Relaxed structures: Zr14VNi12Al3

A second V atom was put on Zr sites at different distances from the first, in V-doped Zr5Ni4Al. All runs used one cell of 30 atoms, in which the atoms and the lattice relaxed.

Zr14VNi12Al3 (P4/m), spin-polarized, relaxed in PBEsol:
{"group": "P4/m", "cell": {"a": 7.081, "c": 9.782}, "sites": [["Al", "1c", 0.5, 0.5, 0], ["Al", "2h", 0.5, 0.5, 0.3273], ["Ni", "4j", 0.1212, 0.631, 0], ["Ni", "8l", 0.1218, 0.6303, 0.3336], ["V", "1a", 0, 0, 0], ["Zr", "2g", 0, 0, 0.3296], ["Zr", "4k", 0.1885, 0.3492, 0.5], ["Zr", "8l", 0.1829, 0.3411, 0.1634]]}

Zr13V2Ni12Al3 (P1), close pair, spin-polarized, relaxed in PBEsol:
30
Lattice="7.0406 0.0061 -0.024 0.0061 7.0716 -0.0142 -0.0335 -0.0198 9.6735" pbc="T T T"
Ni 4.419 6.232 0.078
Zr 4.633 1.328 1.539
Zr 1.268 2.33 1.511
Zr 5.767 4.579 1.53
Zr 2.332 5.804 1.548
Al 3.488 3.53 3.137
Ni 2.596 0.854 3.228
Ni 6.181 2.58 3.217
Ni 0.847 4.404 3.196
Ni 4.421 6.185 3.173
Zr 6.984 7.035 3.187
Zr 4.58 1.348 4.849
Zr 5.722 4.573 4.848
Zr 2.413 5.734 4.816
Zr 1.315 2.443 4.85
Ni 4.423 6.233 6.35
Al 3.478 3.5 6.537
Ni 0.868 4.411 6.519
Zr 0.054 0.09 6.62
Ni 2.554 0.916 6.567
Ni 6.222 2.625 6.593
Zr 4.602 1.21 8.077
V 1.302 2.543 8.057
Zr 5.719 4.746 8.073
Zr 2.425 5.728 8.066
Ni 2.478 0.902 9.448
Ni 6.248 2.561 9.436
Al 3.444 3.49 9.598
Ni 0.85 4.386 9.575
V -0.027 -0.012 9.671

Zr13V2Ni12Al3 (Pm), far pair, spin-polarized, relaxed in PBEsol:
{"group": "Pm", "cell": {"a": 7.048, "b": 9.687, "c": 7.057, "beta": 90.21}, "sites": [["Al", "1a", 0.4999, 0, 0.5006], ["Al", "2c", 0.4961, 0.3333, 0.5062], ["Ni", "1a", 0.1228, 0, 0.6281], ["Ni", "1a", 0.3657, 0, 0.1196], ["Ni", "1a", 0.6274, 0, 0.8803], ["Ni", "1a", 0.876, 0, 0.3699], ["Ni", "2c", 0.13, 0.3495, 0.6398], ["Ni", "2c", 0.3655, 0.3525, 0.1095], ["Ni", "2c", 0.6234, 0.3431, 0.8751], ["Ni", "2c", 0.8806, 0.3287, 0.3735], ["V", "1a", 0.999, 0, 0.0018], ["V", "1b", 0.3624, 0.5, 0.8069], ["Zr", "1b", 0.181, 0.5, 0.3519], ["Zr", "1b", 0.6601, 0.5, 0.1894], ["Zr", "1b", 0.8076, 0.5, 0.6492], ["Zr", "2c", 0.0063, 0.3358, 0.9953], ["Zr", "2c", 0.1837, 0.1657, 0.339], ["Zr", "2c", 0.3386, 0.1661, 0.8169], ["Zr", "2c", 0.6557, 0.1668, 0.181], ["Zr", "2c", 0.8191, 0.1637, 0.6649]]}

Zr5Ni4Al (P4/m), relaxed in PBEsol:
{"group": "P4/m", "cell": {"a": 7.102, "c": 3.29}, "sites": [["Al", "1c", 0.5, 0.5, 0], ["Ni", "4j", 0.1221, 0.6312, 0], ["Zr", "1a", 0, 0, 0], ["Zr", "4k", 0.1874, 0.3504, 0.5]]}
